Relaxed structures from a DFT study of Ni on Ga's site in GaAs (F-43m)

They can include metastable forms, forms that only their symmetry keeps from distorting, and reference structures, such as a clean host or a free molecule. Many lattices were held, and may come from another functional.

A supercell with the defect (32 As, 31 Ga and 1 Ni atoms, charge -1, net moment 2 μB), relaxed in r2SCAN:
64
Lattice="0 11.3437 0 -11.3437 0 0 0 0 11.3437" pbc="T T T"
Ga -8.546 2.791 0.028
Ga -11.34 5.67 0.004
Ga -5.677 5.679 0.001
Ga -2.789 8.548 0.029
Ga -5.668 11.342 0.004
As -9.981 1.309 1.362
As -4.236 1.415 1.412
As -7.096 4.241 1.413
As -1.413 4.238 1.412
As -9.919 7.089 1.425
As -4.239 7.098 1.413
As -7.087 9.921 1.425
As -1.307 9.984 1.362
Ga -8.523 0.014 2.82
Ga -11.315 2.791 2.798
Ga -5.667 2.827 2.828
Ga -8.507 5.663 2.837
Ga -2.825 5.669 2.828
Ga -5.661 8.508 2.837
Ga -0.012 8.526 2.82
Ga -2.789 11.317 2.798
As -1.412 1.414 4.247
As -9.931 4.241 4.247
As -4.254 4.256 4.245
As -4.239 9.932 4.247
As -7.093 1.416 4.25
As -7.088 7.09 4.256
As -1.414 7.096 4.25
As -9.918 9.921 4.257
Ga -5.677 0 5.666
Ga -8.515 2.827 5.676
Ga -2.834 2.836 5.662
Ga -11.342 5.679 5.666
Ga -5.67 5.672 5.673
Ga -8.507 8.508 5.682
Ga -2.825 8.517 5.676
Ga -11.34 11.342 5.675
As -9.931 1.415 7.108
As -4.267 1.425 7.076
As -7.098 4.256 7.09
As -1.423 4.269 7.076
As -9.931 7.098 7.105
As -4.254 7.1 7.09
As -7.096 9.932 7.105
As -1.413 9.933 7.108
Ga -2.833 0.038 8.511
Ga -5.681 2.836 8.51
Ga -0.037 2.834 8.511
Ga -8.515 5.669 8.519
Ga -2.834 5.683 8.51
Ga -5.667 8.517 8.519
Ga -11.315 8.548 8.554
Ga -8.545 11.317 8.554
As -7.096 1.414 9.931
As -1.411 1.413 9.933
As -9.932 4.238 9.93
As -4.267 4.269 9.92
As -7.093 7.095 9.93
As -1.412 7.098 9.931
As -4.236 9.933 9.93
As -9.981 9.983 10.036
Ni -0.055 0.058 11.287
Ga -2.833 2.834 11.307
Ga -8.523 8.525 11.332

A supercell with the defect (108 As, 107 Ga and 1 Ni atoms, charge -1, net moment 2 μB), relaxed in r2SCAN:
216
Lattice="0 17.0155 0 -17.0155 0 0 0 0 17.0155" pbc="T T T"
Ga -5.656 -0.001 0.001
Ga -14.195 2.82 0.017
Ga -8.505 2.834 -0.002
Ga -11.344 5.671 -0.001
Ga -14.181 8.51 -0.002
Ga -8.51 8.505 0
Ga -2.832 8.509 -0.001
Ga -5.677 11.338 0.005
Ga -0.001 11.359 0.001
Ga -8.507 14.184 -0.001
Ga -2.831 14.184 0.043
Ni -0.052 16.963 0.053
As -15.654 1.361 1.306
As -9.927 1.418 1.415
As -4.233 1.41 1.416
As -7.084 4.249 1.417
As -1.412 4.242 1.412
As -12.761 4.255 1.412
As -15.597 7.088 1.415
As -9.926 7.089 1.417
As -4.25 7.087 1.417
As -12.766 9.931 1.417
As -7.096 9.919 1.42
As -1.418 9.929 1.418
As -4.268 12.748 1.424
As -15.606 12.783 1.416
As -9.929 12.765 1.417
As -12.774 15.603 1.412
As -7.086 15.598 1.418
As -1.409 15.607 1.408
Ga -14.224 0.028 2.785
Ga -8.507 0.001 2.832
Ga -16.987 2.792 2.786
Ga -11.35 2.836 2.832
Ga -5.657 2.825 2.825
Ga -14.18 5.665 2.832
Ga -8.507 5.668 2.833
Ga -2.826 5.662 2.827
Ga -11.348 8.509 2.833
Ga -5.672 8.502 2.835
Ga 0.001 8.509 2.832
Ga -8.513 11.343 2.835
Ga -2.841 11.341 2.841
Ga -14.19 11.358 2.825
Ga -11.354 14.189 2.827
Ga -5.674 14.174 2.841
Ga -0.043 14.185 2.831
Ga -2.831 16.973 2.831
As -12.778 1.413 4.237
As -1.416 1.409 4.233
As -15.602 4.238 4.237
As -4.249 4.25 4.249
As -12.766 12.766 4.249
As -15.606 15.6 4.233
As -7.085 1.416 4.251
As -9.926 4.251 4.252
As -12.764 7.089 4.252
As -7.091 7.085 4.254
As -1.417 7.087 4.25
As -15.599 9.93 4.251
As -9.93 9.925 4.254
As -4.257 9.918 4.258
As -1.424 12.748 4.268
As -7.097 12.758 4.258
As -9.929 15.598 4.25
As -4.268 15.591 4.268
Ga -11.354 0.002 5.66
Ga -0.001 -0.001 5.657
Ga -14.181 2.834 5.662
Ga -8.506 2.833 5.667
Ga -2.825 2.825 5.657
Ga -17.013 5.661 5.66
Ga -11.344 5.671 5.668
Ga -5.668 5.665 5.669
Ga -14.182 8.51 5.667
Ga -8.509 8.506 5.67
Ga -2.835 8.502 5.672
Ga -11.35 11.347 5.668
Ga -5.673 11.342 5.674
Ga -0.005 11.338 5.677
Ga -14.19 14.19 5.657
Ga -8.513 14.18 5.672
Ga -2.841 14.174 5.675
Ga -5.677 17.011 5.677
As -15.599 1.416 7.084
As -9.928 1.416 7.084
As -4.25 1.416 7.085
As -1.417 4.249 7.085
As -12.763 4.252 7.085
As -7.088 4.25 7.089
As -15.599 7.087 7.084
As -9.927 7.088 7.089
As -4.254 7.085 7.091
As -12.765 9.927 7.089
As -7.092 9.923 7.092
As -1.42 9.92 7.096
As -15.599 12.765 7.085
As -9.93 12.761 7.091
As -4.257 12.758 7.097
As -12.766 15.598 7.085
As -7.096 15.595 7.096
As -1.418 15.598 7.086
Ga -14.181 0.002 8.506
Ga -8.51 0 8.51
Ga -2.832 0.001 8.507
Ga -17.013 2.834 8.506
Ga -11.343 2.835 8.504
Ga -5.666 2.833 8.506
Ga -14.18 5.672 8.504
Ga -8.506 5.67 8.507
Ga -2.832 5.667 8.507
Ga -11.345 8.509 8.506
Ga -5.67 8.506 8.509
Ga 0 8.505 8.51
Ga -14.182 11.349 8.506
Ga -8.509 11.345 8.509
Ga -2.835 11.343 8.513
Ga -11.348 14.183 8.507
Ga -5.672 14.18 8.513
Ga 0.001 14.184 8.507
As -12.76 1.419 9.923
As -7.084 1.416 9.928
As -1.415 1.418 9.928
As -15.596 4.255 9.923
As -9.924 4.253 9.925
As -4.251 4.251 9.927
As -12.762 7.091 9.925
As -7.089 7.088 9.927
As -1.417 7.089 9.927
As -15.599 9.932 9.928
As -9.927 9.926 9.927
As -4.254 9.925 9.931
As -12.764 12.764 9.927
As -7.091 12.761 9.931
As -1.417 12.765 9.929
As -15.597 15.6 9.928
As -9.926 15.598 9.927
As -4.25 15.598 9.929
Ga -11.344 0.001 11.345
Ga -14.181 2.834 11.344
Ga -8.503 2.835 11.344
Ga -11.343 5.672 11.344
Ga -5.668 5.671 11.345
Ga 0.001 5.671 11.344
Ga -14.18 8.512 11.344
Ga -8.506 8.509 11.345
Ga -2.832 8.509 11.348
Ga -11.344 11.347 11.345
Ga -8.507 14.183 11.348
Ga -17.01 0.005 11.355
Ga -5.66 0.002 11.354
Ga -2.832 2.836 11.35
Ga -5.668 11.347 11.35
Ga -17.013 11.356 11.354
Ga -14.18 14.183 11.35
Ga -2.826 14.189 11.354
As -15.591 1.424 12.766
As -9.923 1.419 12.76
As -4.236 1.413 12.778
As -12.76 4.255 12.76
As -7.085 4.252 12.763
As -1.412 4.255 12.761
As -15.596 7.092 12.76
As -9.924 7.091 12.763
As -4.251 7.089 12.765
As -12.763 9.93 12.763
As -7.088 9.927 12.765
As -1.417 9.931 12.766
As -15.602 12.779 12.778
As -9.926 12.764 12.765
As -4.249 12.766 12.766
As -12.761 15.603 12.761
As -7.084 15.598 12.766
As -1.412 15.603 12.774
Ga -8.505 0.002 14.182
Ga -2.785 0.028 14.224
Ga -11.344 2.834 14.182
Ga -5.662 2.834 14.182
Ga -0.016 2.821 14.195
Ga -14.181 5.671 14.182
Ga -8.503 5.672 14.18
Ga -2.832 5.665 14.18
Ga -17.013 8.51 14.182
Ga -11.343 8.512 14.18
Ga -5.666 8.509 14.183
Ga -8.506 11.349 14.182
Ga -14.181 11.353 14.181
Ga -2.825 11.358 14.19
Ga -16.987 14.23 14.224
Ga -11.35 14.183 14.18
Ga -5.657 14.19 14.19
Ga -14.195 16.999 14.195
As -12.766 1.424 15.591
As -7.084 1.416 15.6
As -15.591 4.25 15.591
As -4.236 4.238 15.603
As -9.923 4.255 15.596
As -12.76 7.092 15.596
As -7.084 7.087 15.6
As -1.415 7.088 15.598
As -15.599 9.931 15.6
As -9.928 9.932 15.599
As -4.25 9.93 15.599
As -12.778 12.779 15.603
As -7.085 12.765 15.599
As -1.416 12.783 15.606
As -9.927 15.6 15.598
As -4.233 15.6 15.606
As -1.305 1.361 15.655
As -15.655 15.71 15.655
Ga -11.355 0.005 17.011
Ga -2.785 2.792 16.987
Ga -17.01 5.66 17.011
Ga -5.66 5.661 17.014
Ga -11.354 11.356 17.014
Ga -14.224 14.23 16.987

A supercell with the defect (32 As, 31 Ga and 1 Ni atoms, charge -1, net moment 2 μB), relaxed in HSE06 with r2SCAN's correction to the forces for the k-mesh:
64
Lattice="0 11.3332 0 -11.3332 0 0 0 0 11.3332" pbc="T T T"
Ga -8.531 2.778 0.044
Ga -5.67 5.683 0
Ga 0 5.656 0.012
Ga -8.48 8.478 0.007
Ga -2.767 8.561 0.022
Ga -5.666 11.322 0.012
As -1.265 10.027 1.306
As -9.923 1.289 1.427
As -4.247 1.414 1.421
As -7.086 4.24 1.416
As -1.413 4.219 1.413
As -9.905 7.068 1.43
As -4.215 7.098 1.406
As -7.066 9.895 1.438
Ga -11.3 2.776 2.804
Ga -5.668 2.824 2.838
Ga -8.5 5.648 2.845
Ga -2.813 5.663 2.825
Ga -11.332 8.55 2.783
Ga -5.637 8.491 2.842
Ga -2.767 11.311 2.773
Ga -8.48 11.326 2.855
As -1.411 1.407 4.25
As -4.247 4.255 4.242
As -1.4 7.109 4.224
As -4.215 9.927 4.235
As -7.085 1.417 4.264
As -9.925 4.229 4.25
As -7.077 7.078 4.255
As -9.905 9.903 4.265
Ga -5.67 0 5.65
Ga -8.52 2.815 5.689
Ga -2.832 2.832 5.657
Ga -11.331 5.681 5.652
Ga -5.666 5.661 5.672
Ga -8.499 8.488 5.685
Ga -2.813 8.508 5.67
Ga 0 11.321 5.678
As -9.933 1.4 7.12
As -4.285 1.428 7.05
As -7.099 4.248 7.085
As -1.42 4.266 7.067
As -9.925 7.083 7.104
As -4.247 7.091 7.079
As -7.085 9.918 7.094
As -1.413 9.92 7.115
Ga -2.889 0.026 8.469
Ga -5.685 2.831 8.502
Ga -0.065 2.815 8.518
Ga -8.52 5.645 8.519
Ga -2.832 5.676 8.501
Ga -5.668 8.495 8.509
Ga -11.3 8.529 8.557
Ga -8.531 11.289 8.556
As -7.088 1.406 9.928
As -1.557 1.445 9.889
As -9.933 4.213 9.933
As -4.285 4.283 9.905
As -7.085 7.069 9.916
As -1.411 7.084 9.926
As -4.247 9.912 9.919
As -9.922 9.906 10.044
Ni -11.32 0.169 11.164
Ga -2.889 2.865 11.307

A supercell with the defect (32 As, 31 Ga and 1 Ni atoms, charge -1, net moment 2 μB), relaxed in PBEsol with r2SCAN's correction to the forces for the k-mesh:
64
Lattice="0 11.3667 0 -11.3667 0 0 0 0 11.3667" pbc="T T T"
Ga -8.568 2.787 0.038
Ga -11.362 5.677 0.004
Ga -5.685 5.69 0.012
Ga -2.78 8.583 0.037
Ga -5.683 11.363 0.003
As -10.015 1.287 1.349
As -1.26 10.076 1.291
As -4.249 1.415 1.42
As -7.112 4.249 1.418
As -1.416 4.241 1.415
As -9.943 7.105 1.428
As -4.237 7.12 1.411
As -7.101 9.939 1.428
Ga -8.538 0.011 2.832
Ga -11.339 2.786 2.803
Ga -5.681 2.833 2.84
Ga -8.527 5.673 2.847
Ga -2.828 5.683 2.835
Ga -5.666 8.522 2.845
Ga -0.025 8.571 2.795
Ga -2.78 11.329 2.783
As -1.409 7.122 4.244
As -4.236 9.956 4.247
As -7.107 1.42 4.266
As -1.417 1.411 4.253
As -9.953 4.245 4.257
As -4.259 4.267 4.254
As -7.101 7.105 4.262
As -9.943 9.939 4.261
Ga -8.541 2.826 5.698
Ga -2.839 2.84 5.675
Ga -5.684 5.68 5.687
Ga -0.007 5.689 5.677
Ga -8.527 8.52 5.694
Ga -2.828 8.532 5.684
Ga -11.362 11.363 5.69
Ga -5.685 11.354 5.677
As -9.957 1.412 7.135
As -4.276 1.428 7.09
As -7.114 4.262 7.105
As -1.423 4.267 7.1
As -9.952 7.109 7.121
As -4.259 7.113 7.1
As -7.112 9.949 7.118
As -1.416 9.952 7.126
Ga -2.845 0.03 8.534
Ga -5.696 2.836 8.53
Ga -8.541 5.669 8.541
Ga -2.839 5.691 8.527
Ga -5.681 8.526 8.533
Ga -0.055 2.81 8.557
Ga -11.339 8.564 8.581
Ga -8.567 11.329 8.58
As -4.276 4.276 9.939
As -7.107 7.101 9.946
As -7.116 1.414 9.953
As -1.41 1.365 10.002
As -9.957 4.232 9.955
As -1.417 7.113 9.955
As -4.249 9.947 9.951
As -10.015 10.018 10.08
Ni -0.001 0.074 11.293
Ga -2.845 2.833 11.336
Ga -8.538 8.535 11.356
